Relaxed structures: Ag2SbAlS4

In Ag2SbAlS4, one S atom in 16 (site 3 of 4) was replaced by Se or Br. All runs used one cell of 32 atoms, in which the atoms and the lattice relaxed.

Ag2SbAlS4 (P1), relaxed in PBEsol:
32
Lattice="-5.4806 5.763 -0.1457 -2.4178 -7.6298 5.7906 8.3228 3.7769 5.7363" pbc="T T T"
S -1.278 4.246 1.381
Ag -5.287 2.543 2.431
Ag 0.138 2.513 2.491
Al -2.557 5.633 2.511
Al -2.502 -0.1 2.597
S 1.45 -1.376 3.845
S -3.975 -1.346 3.786
S 1.395 4.357 3.759
S -1.558 1.434 4.028
S -1.503 -4.299 4.114
S 3.867 1.404 4.087
Sb -4.847 0.69 5.123
Sb 0.524 6.393 5.096
Sb 0.579 0.66 5.183
Ag -2.432 3.664 5.44
Ag -2.377 -2.069 5.526
Ag 2.994 3.634 5.499
S -0.763 -0.754 6.845
S 4.607 4.949 6.818
S -0.708 -6.487 6.932
S 4.662 -0.784 6.904
S 1.675 2.32 7.144
S 1.73 -3.413 7.231
S 7.1 2.29 7.204
Ag -2.335 0.616 8.195
Ag 3.091 0.586 8.254
Al 0.395 3.707 8.274
Al 0.451 -2.026 8.36
S 4.403 -3.303 9.609
S 1.394 -0.493 9.791
Sb 3.531 -1.266 10.946
Ag 0.521 1.737 11.203

Ag2SbAlS4 (P1), relaxed in HSE06 (doubtful: it relaxed to a cell whose proportions differ from the given one's by over 8%):
32
Lattice="-5.3368 6.2585 0.0906 -2.5032 -8.1923 5.6961 8.1184 4.3523 5.8261" pbc="T T T"
Ag 0.015 -0.039 0.066
S -1.451 4.701 1.439
Al -2.439 -0.098 2.629
Ag -5.236 3.037 2.576
Ag 0.088 3.043 2.563
Al -2.452 6.167 2.707
S 1.38 -1.293 3.841
S -1.365 -4.85 3.917
S -3.944 -1.3 3.854
S 1.367 4.972 3.919
S -1.378 1.415 3.995
S 3.946 1.422 3.982
Sb -4.769 0.605 5.304
Sb 0.555 0.612 5.291
Sb 0.542 6.877 5.369
Ag -2.501 -1.965 5.84
Ag 2.823 -1.958 5.827
Ag 2.81 4.307 5.905
S -0.827 -6.827 6.945
S -0.84 -0.562 7.023
S 4.484 -0.555 7.01
S 1.369 -3.485 7.123
S 4.471 5.71 7.088
S 1.356 2.781 7.2
S 6.68 2.788 7.188
Ag -2.428 1.117 8.337
Ag 2.895 1.124 8.324
Al 0.369 -2.018 8.39
Al 0.355 4.247 8.468
S 4.188 -3.213 9.602
S 1.429 -0.504 9.756
Sb 3.363 -1.308 11.052

Ag2SbAlS4 (P1), relaxed in HISS+SOC (doubtful: it relaxed to a cell whose proportions differ from the given one's by over 8%):
32
Lattice="-5.2037 6.1656 0.0584 -2.5282 -8.1792 5.7764 7.9407 4.2797 5.7083" pbc="T T T"
S -1.419 4.713 1.438
Ag 0.093 3.013 2.506
Ag -5.126 2.981 2.552
Al -2.442 -0.037 2.677
Al -2.427 6.161 2.69
S 1.316 -1.251 3.84
S -3.903 -1.283 3.886
S 1.332 4.946 3.852
S -1.385 -4.732 4.048
S 3.849 1.498 4.014
S -1.37 1.466 4.06
Sb -4.719 0.511 5.422
Sb 0.5 0.543 5.376
Sb 0.516 6.74 5.388
Ag -2.359 -2.381 5.62
Ag -2.344 3.817 5.632
Ag 2.875 3.848 5.586
S 4.258 -0.635 6.92
S 4.273 5.563 6.932
S -0.977 -6.864 6.954
S -0.961 -0.667 6.966
S 6.506 2.795 7.134
S 1.272 -3.434 7.168
S 1.287 2.763 7.18
Ag 2.8 1.063 8.248
Ag -2.42 1.031 8.295
Al 0.264 -1.987 8.42
Al 0.28 4.211 8.432
S 4.023 -3.201 9.582
S 1.337 -0.484 9.802
Sb 3.207 -1.407 11.118
Ag 0.362 1.867 11.374

Se substituting for S (site 3 of 4) in Ag2SbAlS4 (P1), 1 in 16, relaxed in PBEsol:
32
Lattice="-5.5618 5.6858 -0.2176 -2.4375 -7.581 5.8067 8.5329 3.7348 5.7913" pbc="T T T"
S -1.256 4.176 1.333
Ag 0.085 2.351 2.361
Ag -5.318 2.468 2.444
Al -2.573 5.547 2.44
Al -2.499 -0.126 2.57
S -3.976 -1.351 3.787
Se 1.437 4.243 3.78
S 1.533 -1.364 3.896
S -1.576 1.401 4.004
S -1.542 -4.286 4.112
S 3.927 1.397 4.071
Sb -4.925 0.684 5.035
Sb 0.607 0.688 5.148
Sb 0.51 6.383 5.068
Ag -2.398 3.621 5.412
Ag -2.361 -2.048 5.542
Ag 3.145 3.57 5.605
S -0.689 -0.765 6.82
S -0.662 -6.491 6.906
S 4.801 4.871 6.851
S 4.794 -0.78 6.963
S 1.854 -3.418 7.25
S 1.789 2.221 7.186
S 7.364 2.221 7.295
Ag -2.303 0.552 8.184
Al 0.472 3.629 8.245
Al 0.562 -2.008 8.334
Ag 3.232 0.556 8.372
S 4.555 -3.3 9.665
S 1.47 -0.525 9.822
Sb 3.647 -1.262 10.952
Ag 0.576 1.71 11.218

Br substituting for S (site 3 of 4) in Ag2SbAlS4 (P1), 1 in 16, relaxed in PBEsol:
32
Lattice="-5.2753 5.9544 0.1063 -2.5442 -7.8408 5.8779 7.8186 3.9615 5.5269" pbc="T T T"
S -1.433 4.515 1.394
Ag -0.347 2.43 2.182
Al -2.662 -0.162 2.618
Ag -5.044 2.644 2.65
Al -2.429 5.922 2.787
Br 1.312 4.354 3.551
S -4.075 -1.41 3.833
S 1.377 -1.357 3.794
S -1.655 1.336 4.014
S 4.06 1.437 4.05
S -1.256 -4.446 4.249
Sb 0.413 0.537 5.302
Ag -2.49 -2.554 5.4
Ag 2.943 3.067 5.523
Sb -4.426 0.541 5.551
Sb 0.597 6.448 5.758
Ag 2.686 -1.633 5.851
Ag -2.539 -7.609 5.966
S 4 5.077 6.621
S -1.174 -0.825 6.769
S 0.903 2.804 6.912
S 6.605 2.499 6.969
S 1.459 -3.341 7.103
S -0.815 -6.443 7.158
S 4.091 -0.271 7.248
Al 0.17 -1.957 8.242
Ag -2.437 0.77 8.218
Ag 2.038 1.019 8.216
Al 0.042 4.098 8.511
S 3.934 -3.28 9.5
S 0.888 -0.508 9.816
Sb 3.061 -1.359 11.039

Br substituting for S (site 3 of 4) in Ag2SbAlS4 (P1), 1 in 16, relaxed in HSE06 (doubtful: this method may have relaxed the cell to another structure than the given one):
32
Lattice="-5.4477 6.1492 0.0752 -2.5711 -8.0782 5.8858 8.0891 4.0741 5.6059" pbc="T T T"
Ag 0.006 0.164 0.098
S -1.41 4.729 1.502
Ag -0.33 2.506 2.09
Al -2.736 -0.25 2.583
Ag -5.118 2.889 2.649
Al -2.421 6.167 2.772
Br 1.433 4.442 3.518
S -4.185 -1.422 3.836
S 1.498 -1.246 3.847
S -1.576 1.205 3.914
S 4.197 1.518 4.092
S -1.233 -4.606 4.201
Sb 0.331 0.479 5.298
Ag -2.551 -2.638 5.409
Sb -4.688 0.522 5.487
Ag 3.029 3.277 5.563
Sb 0.488 6.681 5.717
Ag 2.904 -1.751 5.923
S -1.091 -0.895 6.805
S 4.232 5.221 6.76
S 6.743 2.497 6.973
S 0.988 2.939 7
S -0.729 -6.715 7.126
S 1.527 -3.45 7.078
S 4.301 -0.262 7.311
Ag -2.403 0.916 8.214
Al 0.278 -2.08 8.273
Al 0.106 4.289 8.485
Ag 1.742 1.235 8.624
S 4.173 -3.242 9.572
S 0.978 -0.708 9.872
Sb 3.321 -1.532 11.263
